Relaxed structures: CuInO2

Films of CuInO2 with (11-20) faces were cut to different thicknesses. Each has the bulk's composition, and bare surfaces. Indices refer to the conventional cell of the ordered crystal (P3m1). The in-plane lattice was held at the bulk's, and all atoms relaxed.

The (11-20) surface of CuInO2 (P3m1), 5.1 Å film, relaxed in PBEsol (VASP):
12
Lattice="5.3496 0 0 0 5.9399 0 0 0 16.4297" pbc="T T F"
O 0.492 2.901 6.407
In 2.563 3.101 6.443
O 3.497 4.923 6.613
Cu 0.124 4.65 6.999
In 2.66 0.035 8.215
O 0.52 0.196 8.215
O 3.283 2.059 8.215
Cu 0.076 2.202 8.215
Cu 0.124 4.65 9.43
O 3.497 4.923 9.817
O 0.492 2.901 10.022
In 2.563 3.101 9.986

The (11-20) surface of CuInO2 (P3m1), 6.9 Å film, relaxed in PBEsol (VASP):
16
Lattice="5.3496 0 0 0 5.9399 0 0 0 18.1445" pbc="T T F"
In 2.624 3.039 6.337
O 0.546 2.93 6.568
O 3.569 4.853 6.697
Cu 0.136 4.615 7.193
In 2.617 0.033 8.125
O 3.256 2.043 8.198
Cu 5.348 2.096 8.234
O 0.513 0.19 8.263
O 0.513 3.16 9.882
O 3.256 5.013 9.947
Cu 5.348 5.066 9.911
In 2.617 3.003 10.019
Cu 0.136 1.645 10.952
O 3.569 1.883 11.447
O 0.546 5.9 11.577
In 2.624 0.069 11.807
